Relaxed structures: Cd3ZnS2Se2

A uniaxial stress strained Cd3ZnS2Se2 along [010]. Positive strain is tensile. Indices refer to the conventional cell of the ordered crystal (Pm). The atoms and the rest of the lattice relaxed, so that the only stress is the imposed one.

Cd3ZnS2Se2 (Pm), -1.5% uniaxial strain along [010], relaxed in PBE (VASP):
{"group": "Pm", "cell": {"a": 6.927, "b": 4.121, "c": 7.328, "beta": 90.0}, "sites": [["Cd", "1a", 0.5079, 0, 0.3337], ["Cd", "1a", 0.9819, 0, 0.6746], ["Cd", "1b", 0.9878, 0.5, 0.1577], ["S", "1a", 0.6115, 0, 0.6811], ["S", "1b", 0.6182, 0.5, 0.1452], ["Se", "1a", 0.1227, 0, 0.3401], ["Se", "1b", 0.1507, 0.5, 0.8335], ["Zn", "1b", 0.5112, 0.5, 0.8341]]}

Cd3ZnS2Se2 (Pm), -0.75% uniaxial strain along [010], relaxed in PBE (VASP):
{"group": "Pm", "cell": {"a": 6.916, "b": 4.152, "c": 7.304, "beta": 90.02}, "sites": [["Cd", "1a", 0.5084, 0, 0.6659], ["Cd", "1a", 0.9823, 0, 0.3255], ["Cd", "1b", 0.9883, 0.5, 0.8423], ["S", "1a", 0.6113, 0, 0.3175], ["S", "1b", 0.6178, 0.5, 0.8534], ["Se", "1a", 0.1223, 0, 0.6617], ["Se", "1b", 0.1502, 0.5, 0.1683], ["Zn", "1b", 0.5113, 0.5, 0.1653]]}

Cd3ZnS2Se2 (Pm), +0.75% uniaxial strain along [010], relaxed in PBE (VASP):
{"group": "Pm", "cell": {"a": 6.894, "b": 4.215, "c": 7.257, "beta": 90.08}, "sites": [["Cd", "1a", 0.5094, 0, 0.6652], ["Cd", "1a", 0.9831, 0, 0.3257], ["Cd", "1b", 0.9892, 0.5, 0.8424], ["S", "1a", 0.6108, 0, 0.3147], ["S", "1b", 0.6171, 0.5, 0.8504], ["Se", "1a", 0.1216, 0, 0.6653], ["Se", "1b", 0.1494, 0.5, 0.1721], ["Zn", "1b", 0.5114, 0.5, 0.1642]]}

Cd3ZnS2Se2 (Pm), +1.5% uniaxial strain along [010], relaxed in PBE (VASP):
{"group": "Pm", "cell": {"a": 6.882, "b": 4.246, "c": 7.233, "beta": 90.1}, "sites": [["Cd", "1a", 0.51, 0, 0.6648], ["Cd", "1a", 0.9835, 0, 0.3259], ["Cd", "1b", 0.9896, 0.5, 0.8425], ["S", "1a", 0.6106, 0, 0.3132], ["S", "1b", 0.6167, 0.5, 0.8489], ["Se", "1a", 0.1213, 0, 0.6672], ["Se", "1b", 0.1489, 0.5, 0.1741], ["Zn", "1b", 0.5113, 0.5, 0.1635]]}

Cd3ZnS2Se2 (Pm), +1.5% uniaxial strain along [010], other dimensions held, relaxed in PBE (VASP):
{"group": "Pm", "cell": {"a": 6.905, "b": 4.246, "c": 7.281, "beta": 90.05}, "sites": [["Cd", "1a", 0.5097, 0, 0.6654], ["Cd", "1a", 0.9839, 0, 0.3259], ["Cd", "1b", 0.9897, 0.5, 0.8422], ["S", "1a", 0.6109, 0, 0.3144], ["S", "1b", 0.6169, 0.5, 0.8499], ["Se", "1a", 0.1211, 0, 0.6659], ["Se", "1b", 0.1486, 0.5, 0.1725], ["Zn", "1b", 0.5112, 0.5, 0.1638]]}
